Relaxed structures: AuAg

In AuAg, every Au atom was replaced by Cu, Zn or Cd. Each began in the structure of AuAg, and the atoms and the lattice relaxed within its symmetry.

AuAg (P4/nmm), relaxed in r2SCAN (our DFT code):
{"group": "P4/nmm", "origin": 2, "cell": {"a": 2.893, "c": 8.31}, "sites": [["Ag", "2c", 0.25, 0.25, 0.1242], ["Au", "2c", 0.25, 0.25, 0.6272]]}

AuAg (P4/nmm), relaxed in PBEsol (our DFT code):
{"group": "P4/nmm", "origin": 2, "cell": {"a": 2.863, "c": 8.202}, "sites": [["Ag", "2c", 0.25, 0.25, 0.124], ["Au", "2c", 0.25, 0.25, 0.627]]}

AuAg (P4/nmm), relaxed in rev-vdW-DF2 (VASP):
{"group": "P4/nmm", "origin": 2, "cell": {"a": 2.891, "c": 8.287}, "sites": [["Ag", "2c", 0.25, 0.25, 0.1239], ["Au", "2c", 0.25, 0.25, 0.6272]]}

AuAg (P4/nmm), relaxed in vdW-DF3-opt1 (Quantum ESPRESSO):
{"group": "P4/nmm", "origin": 2, "cell": {"a": 2.881, "c": 8.235}, "sites": [["Ag", "2c", 0.25, 0.25, 0.1239], ["Au", "2c", 0.25, 0.25, 0.6272]]}

AuAg (P4/nmm), relaxed in LDA (SIESTA):
{"group": "P4/nmm", "origin": 2, "cell": {"a": 2.848, "c": 8.127}, "sites": [["Ag", "2c", 0.25, 0.25, 0.1231], ["Au", "2c", 0.25, 0.25, 0.6279]]}

CuAg (P4/nmm), relaxed in r2SCAN (our DFT code):
{"group": "P4/nmm", "origin": 2, "cell": {"a": 2.811, "c": 7.276}, "sites": [["Ag", "2c", 0.25, 0.25, 0.1479], ["Cu", "2c", 0.25, 0.25, 0.6006]]}

CuAg (P4/nmm), relaxed in PBEsol (our DFT code):
{"group": "P4/nmm", "origin": 2, "cell": {"a": 2.787, "c": 7.221}, "sites": [["Ag", "2c", 0.25, 0.25, 0.1465], ["Cu", "2c", 0.25, 0.25, 0.6023]]}

CuAg (P4/nmm), relaxed in rev-vdW-DF2 (VASP):
{"group": "P4/nmm", "origin": 2, "cell": {"a": 2.818, "c": 7.298}, "sites": [["Ag", "2c", 0.25, 0.25, 0.1461], ["Cu", "2c", 0.25, 0.25, 0.6025]]}

CuAg (P4/nmm), relaxed in vdW-DF3-opt1 (Quantum ESPRESSO):
{"group": "P4/nmm", "origin": 2, "cell": {"a": 2.798, "c": 7.231}, "sites": [["Ag", "2c", 0.25, 0.25, 0.1469], ["Cu", "2c", 0.25, 0.25, 0.6015]]}

CuAg (P4/nmm), relaxed in LDA (SIESTA):
{"group": "P4/nmm", "origin": 2, "cell": {"a": 2.77, "c": 7.088}, "sites": [["Ag", "2c", 0.25, 0.25, 0.1472], ["Cu", "2c", 0.25, 0.25, 0.6013]]}

ZnAg (P4/nmm), relaxed in r2SCAN (our DFT code):
{"group": "P4/nmm", "origin": 2, "cell": {"a": 2.941, "c": 7.221}, "sites": [["Ag", "2c", 0.25, 0.25, 0.1409], ["Zn", "2c", 0.25, 0.25, 0.613]]}

ZnAg (P4/nmm), relaxed in PBEsol (our DFT code):
{"group": "P4/nmm", "origin": 2, "cell": {"a": 2.922, "c": 7.141}, "sites": [["Ag", "2c", 0.25, 0.25, 0.1402], ["Zn", "2c", 0.25, 0.25, 0.6147]]}

ZnAg (P4/nmm), relaxed in rev-vdW-DF2 (VASP):
{"group": "P4/nmm", "origin": 2, "cell": {"a": 2.901, "c": 7.526}, "sites": [["Ag", "2c", 0.25, 0.25, 0.138], ["Zn", "2c", 0.25, 0.25, 0.6153]]}

ZnAg (P4/nmm), relaxed in vdW-DF3-opt1 (Quantum ESPRESSO):
{"group": "P4/nmm", "origin": 2, "cell": {"a": 2.927, "c": 7.185}, "sites": [["Ag", "2c", 0.25, 0.25, 0.1403], ["Zn", "2c", 0.25, 0.25, 0.614]]}

ZnAg (P4/nmm), relaxed in LDA (SIESTA):
{"group": "P4/nmm", "origin": 2, "cell": {"a": 2.95, "c": 6.719}, "sites": [["Ag", "2c", 0.25, 0.25, 0.1423], ["Zn", "2c", 0.25, 0.25, 0.612]]}

CdAg (P4/nmm), unstable to distortion according to a learned potential, relaxed in r2SCAN (our DFT code):
{"group": "P4/nmm", "origin": 2, "cell": {"a": 3.263, "c": 7.137}, "sites": [["Ag", "2c", 0.25, 0.25, 0.1164], ["Cd", "2c", 0.25, 0.25, 0.641]]}

CdAg (P4/nmm), unstable to distortion according to a learned potential, relaxed in PBEsol (our DFT code):
{"group": "P4/nmm", "origin": 2, "cell": {"a": 3.226, "c": 7.054}, "sites": [["Ag", "2c", 0.25, 0.25, 0.1168], ["Cd", "2c", 0.25, 0.25, 0.6405]]}

CdAg (P4/nmm), unstable to distortion according to a learned potential, relaxed in rev-vdW-DF2 (VASP):
{"group": "P4/nmm", "origin": 2, "cell": {"a": 3.268, "c": 7.148}, "sites": [["Ag", "2c", 0.25, 0.25, 0.1156], ["Cd", "2c", 0.25, 0.25, 0.6413]]}

CdAg (P4/nmm), unstable to distortion according to a learned potential, relaxed in vdW-DF3-opt1 (Quantum ESPRESSO):
{"group": "P4/nmm", "origin": 2, "cell": {"a": 3.238, "c": 7.092}, "sites": [["Ag", "2c", 0.25, 0.25, 0.1166], ["Cd", "2c", 0.25, 0.25, 0.6404]]}

CdAg (P4/nmm), unstable to distortion according to a learned potential, relaxed in LDA (SIESTA):
{"group": "P4/nmm", "origin": 2, "cell": {"a": 3.205, "c": 6.896}, "sites": [["Ag", "2c", 0.25, 0.25, 0.1171], ["Cd", "2c", 0.25, 0.25, 0.6388]]}

CdAg (P4/nmm), held on the lattice of AuAg, relaxed in r2SCAN (our DFT code):
{"group": "P4/nmm", "origin": 2, "cell": {"a": 2.892, "c": 8.311}, "sites": [["Ag", "2c", 0.25, 0.25, 0.1193], ["Cd", "2c", 0.25, 0.25, 0.6357]]}

CdAg (P4/nmm), held on the lattice of AuAg, relaxed in PBEsol (our DFT code):
{"group": "P4/nmm", "origin": 2, "cell": {"a": 2.863, "c": 8.202}, "sites": [["Ag", "2c", 0.25, 0.25, 0.1195], ["Cd", "2c", 0.25, 0.25, 0.6353]]}

CdAg (P4/nmm), held on the lattice of AuAg, relaxed in rev-vdW-DF2 (VASP):
{"group": "P4/nmm", "origin": 2, "cell": {"a": 2.891, "c": 8.288}, "sites": [["Ag", "2c", 0.25, 0.25, 0.1187], ["Cd", "2c", 0.25, 0.25, 0.6359]]}

CdAg (P4/nmm), held on the lattice of AuAg, relaxed in vdW-DF3-opt1 (Quantum ESPRESSO):
{"group": "P4/nmm", "origin": 2, "cell": {"a": 2.881, "c": 8.234}, "sites": [["Ag", "2c", 0.25, 0.25, 0.1192], ["Cd", "2c", 0.25, 0.25, 0.6356]]}

CdAg (P4/nmm), held on the lattice of AuAg, relaxed in LDA (SIESTA):
{"group": "P4/nmm", "origin": 2, "cell": {"a": 2.849, "c": 8.122}, "sites": [["Ag", "2c", 0.25, 0.25, 0.1189], ["Cd", "2c", 0.25, 0.25, 0.6349]]}
